Relaxed structures: FeAsSe

Films of FeAsSe were cut with (001), (010), (100) or (110) faces. Each has the bulk's composition, and bare surfaces. The in-plane lattice was held at the bulk's, and all atoms relaxed.

The (001) surface of FeAsSe (P21/c), 10.8 Å film, relaxed in r2SCAN:
24
Lattice="5.8966 0 0 0 5.8383 0 0 0 22.5137" pbc="T T F"
Se 4.705 0.708 6.683
As 1.842 2.052 6.75
Fe 0.922 0.044 7.374
Fe 3.86 2.825 7.418
Se 0.122 3.665 7.552
As 3.025 4.976 7.647
As 0.378 0.835 9.388
Se 3.272 2.129 9.446
Fe 5.406 2.913 9.738
Fe 2.459 5.811 9.775
Se 4.648 5.093 10.403
As 1.624 3.698 10.487
As 5.44 2.141 12.027
Se 2.416 0.745 12.111
Fe 4.605 0.028 12.739
Fe 1.658 2.925 12.775
Se 3.792 3.71 13.068
As 0.79 5.003 13.126
As 4.039 0.863 14.867
Se 1.046 2.174 14.961
Fe 3.205 3.014 15.096
Fe 0.246 5.794 15.14
As 5.222 3.787 15.764
Se 2.359 5.13 15.831

The (001) surface of FeAsSe (P21/c), 10.8 Å film, relaxed in PBEsol:
24
Lattice="5.8537 0 0 0 5.7809 0 0 0 22.5137" pbc="T T F"
Se 4.722 0.732 6.751
As 1.876 2.007 6.839
Fe 0.945 0.043 7.415
Fe 3.883 2.794 7.464
Se 0.144 3.655 7.594
As 3.027 4.906 7.674
As 0.388 0.848 9.412
Se 3.265 2.091 9.472
Fe 5.365 2.904 9.756
Fe 2.453 5.751 9.801
Se 4.606 5.033 10.421
As 1.608 3.68 10.498
As 5.405 2.101 12.016
Se 2.407 0.747 12.092
Fe 4.56 0.03 12.713
Fe 1.648 2.877 12.757
Se 3.748 3.69 13.042
As 0.771 4.932 13.102
As 3.986 0.875 14.839
Se 1.015 2.126 14.919
Fe 3.13 2.987 15.05
Fe 0.214 5.738 15.099
As 5.137 3.774 15.675
Se 2.291 5.049 15.763

The (100) surface of FeAsSe (P21/c), 10.7 Å film, relaxed in r2SCAN:
24
Lattice="5.8383 0 0 0 5.9361 0 0 0 22.2171" pbc="T T F"
As 4.999 0.713 6.608
As 3.758 3.681 6.608
Fe 5.757 2.746 7.25
Fe 3 5.714 7.25
Se 2.133 1.941 7.407
Se 0.786 4.909 7.407
Se 5.054 2.155 9.282
Se 3.704 5.123 9.282
Fe 2.905 1.332 9.604
Fe 0.014 4.3 9.604
As 0.785 0.499 10.325
As 2.134 3.467 10.325
As 3.704 1.373 11.892
As 5.053 4.341 11.892
Fe 5.824 0.54 12.613
Fe 2.934 3.508 12.613
Se 0.785 2.686 12.935
Se 2.134 5.654 12.935
Se 3.705 2.9 14.81
Se 5.052 5.868 14.81
Fe 0.081 2.095 14.967
Fe 2.838 5.063 14.967
As 2.08 1.159 15.609
As 0.839 4.127 15.609

The (100) surface of FeAsSe (P21/c), 10.7 Å film, relaxed in PBEsol:
24
Lattice="5.7809 0 0 0 5.8989 0 0 0 22.2171" pbc="T T F"
As 4.927 0.758 6.677
As 3.745 3.708 6.677
Fe 5.71 2.777 7.291
Fe 2.962 5.726 7.291
Se 2.093 1.957 7.45
Se 0.797 4.907 7.45
Se 4.989 2.159 9.306
Se 3.683 5.109 9.306
Fe 2.873 1.33 9.615
Fe 0.018 4.279 9.615
As 0.792 0.493 10.335
As 2.098 3.443 10.335
As 3.682 1.368 11.882
As 4.989 4.317 11.882
Fe 5.763 0.531 12.602
Fe 2.908 3.48 12.602
Se 0.792 2.651 12.911
Se 2.098 5.6 12.911
Se 3.688 2.853 14.767
Se 4.983 5.802 14.767
Fe 0.071 2.033 14.926
Fe 2.819 4.983 14.926
As 2.036 1.102 15.54
As 0.854 4.052 15.54

The (110) surface of FeAsSe (P21/c), 11.8 Å film, spin-polarized, relaxed in PBEsol (doubtful):
36
Lattice="5.8989 0 0 -2.3292 7.8905 0 0 0 24.6356" pbc="T T F"
Se 4.771 1.318 6.529
Se 1.973 5.719 7.056
As 3.779 3.906 7.536
Fe 0.812 1.107 7.591
Fe -0.101 5.003 7.67
As 2.982 0.599 8.188
As 0.691 3.118 8.437
Fe 1.406 6.565 9.208
As 3.493 7.715 9.251
Fe 2.827 2.785 9.392
Se -0.762 5.827 9.586
Se 4.938 2.529 10.283
Se 2.173 4.773 10.406
Se 2.032 1.506 11.148
Fe 4.249 4.482 11.261
As 1.372 7.524 11.43
Fe -0.094 0.745 11.466
As 0.512 4.362 12.28
As -1.601 6.603 12.356
Fe 1.335 2.33 13.17
As 3.438 3.442 13.205
Fe 0.561 6.483 13.375
Se 5.107 1.569 13.487
Se 2.638 6.193 14.229
Se 2.201 0.546 14.352
Se -0.326 5.138 15.049
Fe 4.312 0.29 15.244
As 1.317 3.25 15.385
Fe 3.404 4.401 15.427
As -1.78 7.848 16.199
As 4.157 2.476 16.448
Fe 0.429 1.968 17.044
Fe -0.987 5.963 16.966
As 1.031 7.06 17.1
Se 2.837 5.247 17.58
Se 2.368 1.757 18.107
